Crystal record: Ga4AlSb5 (Imm2)

The starting structure is that of GaSb (F-43m), with 1/5 of the Ga replaced by Al in one ordered arrangement.

Method
The geometry is from PBE (GPAW, 550 eV cutoff) under symmetry constraints. Values from the machine-learned potential MACE-MPA-0 follow a separate relaxation.

Computing times, on virtual CPUs of a shared server
Method | k-points | One run
PBE (GPAW) | 6×6×6 | 7.7 min on 8 CPUs
MACE-MPA-0 | n/a | under 1 s on 1 CPU
One run is the wall time to compute the 10-atom cell from scratch, at fixed geometry with those k-points, plus any analysis of its bands, orbitals and charges, which differs between methods.

Structure
The crystal is orthorhombic (Imm2). Its primitive cell in POSCAR format:
Ga4AlSb5
1.0
-4.399 0 0
0 0 -6.2011
2.1995 -10.9794 -3.1005
Al Ga Sb
1 4 5
Direct
0 0.9993 0
0.3998 0.6 0.7996
0.7999 0.2002 0.5997
0.2001 0.7999 0.4003
0.6002 0.3996 0.2004
0.8999 0.3503 0.7997
0.3 0.9505 0.6
0.7 0.5506 0.4
0.1001 0.15 0.2003
0.5 0.7497 0

Al has 4 Sb at 2.69 Å; Ga has 4 Sb at 2.69 Å.

Properties
Band gap (eV): PBE gives 0.06
Formation energy (eV/atom): PBE gives −0.173, MACE-MPA-0 gives −0.165
Volume per atom (Å³): PBE gives 29.95, MACE-MPA-0 gives 29.82
Bulk modulus (GPa): MACE-MPA-0 gives 50
Shear modulus (GPa): MACE-MPA-0 gives 26
Highest TO phonon at Γ (cm⁻¹): MACE-MPA-0 gives 284

The PBE gap is so narrow that the bands may be crossed or inverted. The hybrid HSE06@PBE in the program GPAW has no result, as it needs a gap in the underlying bands, and they have none.

Stability
At 0 K, PBE in the program VASP finds no imaginary vibration at the zone centre.